Relaxed structures: Ga2Se3

In Ga2Se3, a fraction x of the Ga atoms was replaced by Al. Every composition used one cell of 10 atoms with 4 of these sites, and the atoms and the lattice relaxed.

Ga2Se3 (I41md), relaxed in WC (GPAW):
{"group": "I4_1md", "cell": {"a": 7.08, "c": 11.068}, "sites": [["Ga", "8b", 0, 0.2326, 0.7499], ["Se", "4a", 0, 0, 0.371], ["Se", "8b", 0, 0.2429, 0.9694]]}

Ga2Se3 (I41md), relaxed in r2SCAN+SOC (our DFT code):
{"group": "I4_1md", "cell": {"a": 7.122, "c": 11.105}, "sites": [["Ga", "8b", 0, 0.2326, 0.7499], ["Se", "4a", 0, 0, 0.3745], ["Se", "8b", 0, 0.2473, 0.9676]]}

Ga2Se3 (I41md), relaxed in rMS-RPBEl (VASP):
{"group": "I4_1md", "cell": {"a": 7.22, "c": 11.366}, "sites": [["Ga", "8b", 0, 0.2344, 0.7505], ["Se", "4a", 0, 0, 0.3779], ["Se", "8b", 0, 0.2508, 0.9653]]}

Ga2Se3 (I41md), relaxed in HISS (our DFT code):
{"group": "I4_1md", "cell": {"a": 7.09, "c": 11.128}, "sites": [["Ga", "8b", 0, 0.2326, 0.7503], ["Se", "4a", 0, 0, 0.3767], ["Se", "8b", 0, 0.2491, 0.9662]]}

Ga2Se3 (I41md), relaxed in LDA (SIESTA):
{"group": "I4_1md", "cell": {"a": 7.006, "c": 10.787}, "sites": [["Ga", "8b", 0, 0.2336, 0.7494], ["Se", "4a", 0, 0, 0.3649], ["Se", "8b", 0, 0.2413, 0.973]]}

AlGa3Se6 (Cm), relaxed in r2SCAN (our DFT code):
{"group": "Cm", "cell": {"a": 13.161, "b": 7.128, "c": 7.1, "beta": 122.53}, "sites": [["Al", "2a", 0.0006, 0, 0.2293], ["Ga", "2a", 0.4991, 0.5, 0.7662], ["Ga", "4b", 0.2506, 0.2673, 0.2511], ["Se", "2a", 0.1235, 0, 0.6215], ["Se", "2a", 0.2811, 0.5, 0.5351], ["Se", "2a", 0.2842, 0.5, 0.0319], ["Se", "2a", 0.3759, 0, 0.3786], ["Se", "4b", 0.0325, 0.2524, 0.0329]]}

AlGa3Se6 (Cm), relaxed in r2SCAN+SOC (our DFT code):
{"group": "Cm", "cell": {"a": 13.161, "b": 7.129, "c": 7.1, "beta": 122.53}, "sites": [["Al", "2a", 0.0006, 0, 0.2293], ["Ga", "2a", 0.4991, 0.5, 0.7662], ["Ga", "4b", 0.2506, 0.2673, 0.2512], ["Se", "2a", 0.1235, 0, 0.6215], ["Se", "2a", 0.2811, 0.5, 0.5351], ["Se", "2a", 0.2842, 0.5, 0.032], ["Se", "2a", 0.3759, 0, 0.3786], ["Se", "4b", 0.0325, 0.2524, 0.0328]]}

AlGa3Se6 (Cm), relaxed in LDA (SIESTA):
{"group": "Cm", "cell": {"a": 12.811, "b": 7.016, "c": 6.982, "beta": 122.76}, "sites": [["Al", "2a", 0.0014, 0, 0.2319], ["Ga", "2a", 0.4992, 0.5, 0.7654], ["Ga", "4b", 0.2512, 0.2661, 0.2511], ["Se", "2a", 0.1332, 0, 0.631], ["Se", "2a", 0.2753, 0.5, 0.5347], ["Se", "2a", 0.2793, 0.5, 0.0203], ["Se", "2a", 0.3856, 0, 0.3897], ["Se", "4b", 0.0271, 0.2582, 0.0276]]}

AlGaSe3 (Cc), relaxed in r2SCAN (our DFT code):
{"group": "Cc", "cell": {"a": 10.055, "b": 10.044, "c": 7.477, "beta": 132.14}, "sites": [["Al", "4a", 0.2593, 0.4891, 0.4978], ["Ga", "4a", 0.4916, 0.2582, 0.5006], ["Se", "4a", 0.0007, 0.3773, 0.7521], ["Se", "4a", 0.2169, 0.2481, 0.4375], ["Se", "4a", 0.4662, 0.4987, 0.9313]]}

AlGaSe3 (Cc), relaxed in WC (GPAW):
{"group": "Cc", "cell": {"a": 9.987, "b": 9.977, "c": 7.413, "beta": 131.93}, "sites": [["Al", "4a", 0.2587, 0.4893, 0.4972], ["Ga", "4a", 0.4922, 0.258, 0.5014], ["Se", "4a", 0.2172, 0.2461, 0.4426], ["Se", "4a", 0.4696, 0.4964, 0.934], ["Se", "4a", 0.497, 0.1217, 0.2442]]}

AlGaSe3 (Cc), relaxed in r2SCAN+SOC (our DFT code):
{"group": "Cc", "cell": {"a": 10.057, "b": 10.044, "c": 7.478, "beta": 132.13}, "sites": [["Al", "4a", 0.2593, 0.4891, 0.4979], ["Ga", "4a", 0.4917, 0.2581, 0.5007], ["Se", "4a", 0.0007, 0.3775, 0.7522], ["Se", "4a", 0.217, 0.2481, 0.4375], ["Se", "4a", 0.4661, 0.4987, 0.9311]]}

AlGaSe3 (Cc), relaxed in rMS-RPBEl (VASP):
{"group": "Cc", "cell": {"a": 10.201, "b": 10.189, "c": 7.613, "beta": 131.95}, "sites": [["Al", "4a", 0.2596, 0.4883, 0.4988], ["Ga", "4a", 0.4922, 0.2573, 0.5005], ["Se", "4a", 0.0043, 0.3784, 0.7593], ["Se", "4a", 0.2164, 0.2491, 0.4334], ["Se", "4a", 0.4622, 0.4996, 0.4273]]}

AlGaSe3 (Cc), relaxed in HISS (our DFT code):
{"group": "Cc", "cell": {"a": 10.014, "b": 10.001, "c": 7.469, "beta": 131.97}, "sites": [["Al", "4a", 0.2595, 0.4895, 0.4983], ["Ga", "4a", 0.4919, 0.2585, 0.5013], ["Se", "4a", 0.0025, 0.377, 0.756], ["Se", "4a", 0.2164, 0.2489, 0.4347], ["Se", "4a", 0.4645, 0.4993, 0.9291]]}

AlGaSe3 (Cc), relaxed in LDA (SIESTA):
{"group": "Cc", "cell": {"a": 9.899, "b": 9.878, "c": 7.296, "beta": 132.44}, "sites": [["Al", "4a", 0.2579, 0.4905, 0.496], ["Ga", "4a", 0.4925, 0.2579, 0.5008], ["Se", "4a", 0.2202, 0.2456, 0.4492], ["Se", "4a", 0.474, 0.4954, 0.9407], ["Se", "4a", 0.4901, 0.1218, 0.2327]]}

Al3GaSe6 (Cm), relaxed in r2SCAN (our DFT code):
{"group": "Cm", "cell": {"a": 13.158, "b": 7.091, "c": 7.11, "beta": 122.65}, "sites": [["Al", "2a", 0.2517, 0, 0.9803], ["Al", "4b", 0.0002, 0.2292, 0.0008], ["Ga", "2a", 0.2503, 0, 0.5169], ["Se", "2a", 0.0313, 0, 0.2845], ["Se", "2a", 0.0346, 0, 0.7834], ["Se", "2a", 0.1215, 0.5, 0.1247], ["Se", "2a", 0.3745, 0, 0.3725], ["Se", "4b", 0.2831, 0.2532, 0.7834]]}

Al3GaSe6 (Cm), relaxed in r2SCAN+SOC (our DFT code):
{"group": "Cm", "cell": {"a": 13.158, "b": 7.092, "c": 7.11, "beta": 122.65}, "sites": [["Al", "2a", 0.2517, 0, 0.9803], ["Al", "4b", 0.0002, 0.2292, 0.0008], ["Ga", "2a", 0.2503, 0, 0.5169], ["Se", "2a", 0.0313, 0, 0.2845], ["Se", "2a", 0.0346, 0, 0.7834], ["Se", "2a", 0.1215, 0.5, 0.1247], ["Se", "2a", 0.3746, 0, 0.3724], ["Se", "4b", 0.2831, 0.2531, 0.7834]]}

Al3GaSe6 (Cm), relaxed in LDA (SIESTA):
{"group": "Cm", "cell": {"a": 12.815, "b": 6.979, "c": 6.994, "beta": 122.95}, "sites": [["Al", "2a", 0.2528, 0, 0.9834], ["Al", "4b", 0.0005, 0.2311, 0.0002], ["Ga", "2a", 0.2502, 0, 0.5155], ["Se", "2a", 0.0254, 0, 0.2835], ["Se", "2a", 0.0299, 0, 0.7725], ["Se", "2a", 0.1312, 0.5, 0.1361], ["Se", "2a", 0.3847, 0, 0.3829], ["Se", "4b", 0.2777, 0.259, 0.7782]]}

Al2Se3 (I41md), relaxed in r2SCAN+SOC (our DFT code):
{"group": "I4_1md", "cell": {"a": 7.095, "c": 11.069}, "sites": [["Al", "8b", 0, 0.2293, 0.7492], ["Se", "4a", 0, 0, 0.3779], ["Se", "8b", 0, 0.2474, 0.9667]]}

Al2Se3 (I41md), relaxed in rMS-RPBEl (VASP):
{"group": "I4_1md", "cell": {"a": 7.195, "c": 11.28}, "sites": [["Al", "8b", 0, 0.2294, 0.7493], ["Se", "4a", 0, 0, 0.3812], ["Se", "8b", 0, 0.2505, 0.965]]}

Al2Se3 (I41md), relaxed in HISS (our DFT code):
{"group": "I4_1md", "cell": {"a": 7.067, "c": 11.086}, "sites": [["Al", "8b", 0, 0.2294, 0.7494], ["Se", "4a", 0, 0, 0.3795], ["Se", "8b", 0, 0.2487, 0.9656]]}

Al2Se3 (I41md), relaxed in LDA (SIESTA):
{"group": "I4_1md", "cell": {"a": 6.981, "c": 10.749}, "sites": [["Al", "8b", 0, 0.2312, 0.7489], ["Se", "4a", 0, 0, 0.368], ["Se", "8b", 0, 0.2419, 0.9719]]}
